Relaxed structures: Na2LiF3

Films of Na2LiF3 with (10-10) faces were cut to different thicknesses. Each has the bulk's composition, and bare surfaces. Indices refer to the conventional cell of the ordered crystal (P-3m1). On the cubic axes of the simpler crystal in which Li and Na aren't told apart, (10-10) is of the type {211}. The in-plane lattice was held at the bulk's, and all atoms relaxed.

The (10-10) surface of Na2LiF3 (P-3m1), 5.5 Å film, relaxed in PBE (Quantum ESPRESSO):
12
Lattice="3.1823 0 0 0 7.8763 0 0 0 17.5753" pbc="T T F"
F 0 0.048 6.621
Na 0 2.324 6.816
F 1.591 3.829 6.783
Na 0 5.374 7.305
Li 1.591 7.826 7.545
F 1.591 6.368 8.626
F 0 1.508 8.95
Li 0 0.051 10.03
Na 1.591 2.502 10.27
F 0 4.047 10.792
Na 1.591 5.552 10.759
F 1.591 7.828 10.955

The (10-10) surface of Na2LiF3 (P-3m1), 8.2 Å film, relaxed in PBE (Quantum ESPRESSO):
18
Lattice="3.1823 0 0 0 7.8763 0 0 0 20.3205" pbc="T T F"
F 0 7.735 6.462
Na 0 2.081 6.656
F 1.591 3.525 7.22
Li 1.591 7.628 7.456
Na 0 5.057 7.987
F 0 1.151 8.751
F 1.591 6.456 8.865
Na 1.591 2.532 9.454
Li 0 0 10.16
F 0 3.938 10.16
Na 1.591 5.345 10.867
F 1.591 1.42 11.455
F 0 6.725 11.57
Na 0 2.82 12.334
Li 1.591 0.249 12.865
F 1.591 4.351 13.1
Na 0 5.795 13.665
F 0 0.142 13.859

The (10-10) surface of Na2LiF3 (P-3m1), 11.0 Å film, relaxed in PBE (Quantum ESPRESSO):
24
Lattice="3.1823 0 0 0 7.8763 0 0 0 23.0657" pbc="T T F"
F 0 7.578 6.524
Na 0 1.938 6.607
F 1.591 3.406 7.145
Li 1.591 7.55 7.576
Na 0 5.016 7.881
F 0 1.072 8.744
F 1.591 6.289 8.881
Na 1.591 2.513 9.337
F 0 3.858 10.142
Li 0 0.15 10.348
Na 1.591 5.286 10.89
F 1.591 1.103 11.251
F 0 6.773 11.815
Na 0 2.59 12.176
Li 1.591 7.726 12.717
F 1.591 4.018 12.924
Na 0 5.364 13.728
F 0 1.587 14.185
F 1.591 6.804 14.322
Na 1.591 2.86 15.185
Li 0 0.326 15.489
F 0 4.471 15.921
F 1.591 0.299 16.542
Na 1.591 5.938 16.459
